Magnetic moments of Cs4NiO3 (P-1)

The starting structure is that of Cs4FeO3 (P-1), with Fe replaced by Ni.

Method
VASP relaxed the atoms and the lattice in PBE+U, with PBE PAW potentials (O, Ni_pv, Cs_sv), a 520 eV cutoff, Gaussian smearing of 0.05 eV, U = 6.2 eV on Ni d and 4×4×3 k-points along the computed cell's own vectors. r2SCAN was run once at that geometry, with no U, from the same starting spins. The spins are collinear and spin–orbit coupling is left out, so no moment has an orbital part. An atom's moment is the part within a sphere round it, so the atoms' moments needn't add up to the cell's. In a test, such moments on V to Ni lay typically 0.2 to 0.4 μB from measured ordered moments. In a test, a search of spin orders like the one below ended with antiparallel spins for three in four known antiferromagnets, and with parallel ones for seven in eight ferromagnets.

Computing times, on virtual CPUs of a shared Intel Xeon server
Method | k-points | Work | Runs | Total CPU time
PBE+U (VASP) | 4×4×3 | 1 cell of 16 atoms, relaxed | 5 | 7.3 h
r2SCAN (VASP) | 4×4×3 | 1 cell of 16 atoms, fixed geometry | 1 | 3 h
A total includes any relaxation, mostly from another method's geometry, and further runs for band edges, spin states, other properties or references, whose cells and meshes can differ.

The PBE+U formation energy is against the pure elements, each relaxed by the same method but with no U on Ni. It includes the fitted corrections of Wang et al. (2021) that the Materials Project uses: −0.687 eV for each O and −2.541 eV for each Ni. In a test on known compounds, such values lay typically 0.05 eV per atom from measured enthalpies, and over 0.18 in one case of ten. It doesn't show whether the crystal is stable against other compounds.

Results
Property | Method and value
Net spin moment of the 16-atom cell | PBE+U gives 4.00 μB, r2SCAN gives 4.00 μB
Formation energy | PBE+U gives −1.226 eV/atom
Volume | PBE+U gives 27.17 Å³ per atom

In PBE+U the state given has parallel spins, and a gap at the computed k-points. Its spins started with sizes of 3 μB on Ni. The crystal was first relaxed from a start with parallel spins, and one other pattern of signs was then tried at that geometry. The first state is the one given. The other had antiparallel spins that cancel, and lay within 1 meV per atom of Ni of it, above or below. So small a difference leaves the true order open. The relaxation kept the symmetry of the atoms and their starting spins. Any distortions of under 0.02 Å were then averaged out.

Structure
The crystal is triclinic (P-1). Its 16-atom cell in POSCAR format:
Cs4NiO3
1.0
7.1588 -0.0498 -0.06
3.0946 6.4227 0.0385
3.1351 0.3333 9.3996
O Ni Cs
6 2 8
Direct
0.8679 0.9766 0.3303
0.1321 0.0234 0.6697
0.5474 0.8286 0.7933
0.4526 0.1714 0.2067
0.2654 0.5595 0.8292
0.7346 0.4405 0.1708
0.3116 0.8025 0.7659
0.6884 0.1975 0.2341
0.977 0.7519 0.6003
0.023 0.2481 0.3997
0.7957 0.7978 0.9943
0.2043 0.2022 0.0057
0.7218 0.3597 0.8521
0.2782 0.6403 0.1479
0.5635 0.7844 0.3861
0.4365 0.2156 0.6139

Spin moments in μB, in the same order of atoms:
PBE+U: 0.10 0.10 0.10 0.10 0.11 0.11 1.60 1.60 0.00 0.00 0.00 0.00 0.00 0.00 0.00 0.00
r2SCAN: 0.18 0.18 0.18 0.18 0.18 0.18 1.43 1.43 0.00 0.00 0.00 0.00 0.00 0.00 0.00 0.00